Hexagonal NaGaSi from first principles

The starting structure is a calculated one from the Alexandria database (agm003116091).

How was it computed?
HSE06: hybrid DFT (VASP), gave the structure
r2SCAN: meta-GGA DFT (VASP), relaxed for itself
SevenNet-l3i5: machine-learned potential, relaxed for itself
MS2: meta-GGA DFT (GPAW), at the HSE06 geometry

Computing times, on virtual CPUs of a shared AMD EPYC server
Method | k-points | One run
HSE06 (VASP) | 4×4×2 | not given
r2SCAN (VASP) | 10×10×4 | not given
MS2 (GPAW) | 10×10×4 | 3 min on 2 CPUs
TASK (VASP) | 10×10×4 | not given
CAM-B3LYP (VASP) | 6×6×2 | not given
SevenNet-l3i5 | n/a | under 1 s on 1 CPU
One run is the wall time to compute the 6-atom cell from scratch, at fixed geometry with those k-points, plus any analysis of its bands, orbitals and charges, which differs between methods. Semilocal runs correct the energies, forces and stresses of HSE06 (VASP) for a coarse k-mesh, and a single run's time leaves them out.

The HSE06 k-mesh is coarse, which can put its gap about 0.05 eV off.

What does the calculation predict?
Band gap (eV): HSE06 gives 0.65, r2SCAN gives 0.44, MS2 gives 0.50
Formation energy (eV/atom): HSE06 gives −0.082, r2SCAN gives −0.137, SevenNet-l3i5 gives −0.077
Volume per atom (Å³): HSE06 gives 22.94, r2SCAN gives 22.56, SevenNet-l3i5 gives 23.07
Bulk modulus (GPa): SevenNet-l3i5 gives 39
Harmonic-mean electron mass (m_e): r2SCAN gives 0.413
Shear modulus (GPa): SevenNet-l3i5 gives 15
Debye temperature from elasticity (K): SevenNet-l3i5 gives 270
Highest TO phonon at Γ (cm⁻¹): SevenNet-l3i5 gives 370

In HSE06 the gap is indirect. CAM-B3LYP typically makes a semiconductor's gap 2.5 eV too wide. The hybrid CAM-B3LYP in the program VASP disagrees on the band gap, giving 2.81 eV. PBEsol in the program VASP disagrees on the Debye temperature from elasticity, giving 349 K.

What is known of its stability?
At 0 K, PBEsol in the program VASP finds no imaginary vibration at the zone centre.

Where are the atoms?
Hexagonal, P63/mmc (No. 194), with a = 4.111 Å, c = 9.404 Å
Na 2a (0, 0, 0)
Si 2d (2/3, 1/3, 1/4)
Ga 2c (1/3, 2/3, 1/4)